Computed properties of Ni6SbS2 (I4mm)

This crystal was built from Ni6SbTe2 (I4mm) by replacing Te by S.

LDA: plane-wave DFT (Quantum ESPRESSO), gave the structure
MACE-MPA-0: machine-learned potential, relaxed for itself
optB88-vdW: plane-wave DFT (VASP), relaxed for itself

Computing times, on virtual CPUs of a shared server
Method | k-points | One run
LDA (Quantum ESPRESSO) | 8×8×8 | 2.7 min on 8 CPUs
optB88-vdW (VASP) | 8×8×8 | not given
r2SCAN (VASP) | 8×8×8 | not given
MACE-MPA-0 | n/a | under 1 s on 1 CPU
One run is the wall time to compute the 9-atom cell from scratch, at fixed geometry with those k-points, plus any analysis of its bands, orbitals and charges, which differs between methods.

A machine-learned potential finds that this structure, once disturbed, distorts and gains at least 5 meV per atom. The density of states is a broadened average over interpolated bands, and can be 20% or more from the value at the Fermi level itself. The properties listed below are for a state with no moment on Ni. The formation energy's elemental references include the S8 molecule.

{"space_group": "I4mm (No. 107)", "abc_angstrom": [3.571, 3.571, 17.652], "angles": [90, 90, 90], "sites": [["Ni", "4b", 0, 0.5, 0.1096], ["Ni", "4b", 0, 0.5, 0.3954], ["Ni", "2a", 0, 0, 0.0034], ["Ni", "2a", 0, 0, 0.2961], ["Sb", "2a", 0, 0, 0.5018], ["S", "2a", 0, 0, 0.1787], ["S", "2a", 0, 0, 0.8199]]}

Property | LDA | MACE-MPA-0 | optB88-vdW
Formation energy (eV/atom) | −0.325 | −0.233 | −0.259
Volume per atom (Å³) | 12.50 | 13.38 | 13.56
Bulk modulus (GPa) | n/a | 127 | n/a
Density of states at E_F (states/eV per atom) | 0.77 | n/a | 0.87

It has no band gap in LDA, and the states at the Fermi level are mainly Ni d.

At 0 K, MACE-MPA-0 finds it unstable, with imaginary vibration in a supercell of 36 atoms (down to 53i cm⁻¹).